Sr4Mg4Si3Ge (Pm)

This crystal was built from SrMgSi (Pnma) by replacing 25% of the Si by Ge in an ordered pattern.

Method
r2SCAN: meta-GGA DFT (our DFT code), gave the structure
HSE06: hybrid DFT (our DFT code), relaxed for itself
PBEsol: plane-wave DFT (our DFT code), relaxed for itself

Computing times, on virtual CPUs of a shared AMD EPYC server
Method | k-points | One run
r2SCAN (our DFT code) | 3×5×3 | 49 s on 1 CPU
PBEsol (our DFT code) | 3×5×3 | 33 s on 1 CPU
mBJ (VASP) | 3×5×3 | not given
revM06 (VASP) | 2×3×2 | not given
HSE06 (our DFT code) | 2×4×2 | 2.3 min on 1 CPU
One run is the wall time to compute the 12-atom cell from scratch, at fixed geometry with those k-points, plus any analysis of its bands, orbitals and charges, which differs between methods. Semilocal runs correct the energies, forces and stresses of HSE06 (our DFT code) for a coarse k-mesh, and a single run's time leaves them out.

The HSE06 k-mesh is coarse, which can put its gap about 0.05 eV off.

Structure
The crystal is monoclinic (Pm). Its primitive cell in POSCAR format:
Sr4Mg4Si3Ge
1.0
7.8228 0 0.0077
0 4.6075 0
0.0085 0 8.4756
Mg Ge Si Sr
4 1 3 4
Direct
0.6421 0.25 0.0633
0.3572 0.75 0.9352
0.8575 0.75 0.5664
0.144 0.25 0.4353
0.7815 0.25 0.3919
0.2173 0.75 0.6081
0.7174 0.75 0.8919
0.2828 0.25 0.1078
0.5142 0.25 0.6846
0.4857 0.75 0.3151
0.9854 0.75 0.1845
0.0149 0.25 0.816

Properties
Property | Method and value
Band gap (eV) | r2SCAN gives 0.25, HSE06 gives 0.36, PBEsol gives 0.00
Formation energy (eV/atom) | r2SCAN gives −0.506, HSE06 gives −0.471, PBEsol gives −0.461
Volume per atom (Å³) | r2SCAN gives 25.46, HSE06 gives 25.43, PBEsol gives 24.76
Bulk modulus (GPa) | PBEsol gives 46
Harmonic-mean electron mass (m_e) | HSE06 gives 0.385
Harmonic-mean hole mass (m_e) | HSE06 gives 0.25

The r2SCAN gap is so narrow that the bands may be crossed or inverted. revM06 typically makes a semiconductor's gap 1.3 eV too wide. The hybrid revM06 in the program VASP disagrees on the band gap, giving 1.46 eV.

Stability
At 0 K, r2SCAN finds no imaginary vibration at the zone centre.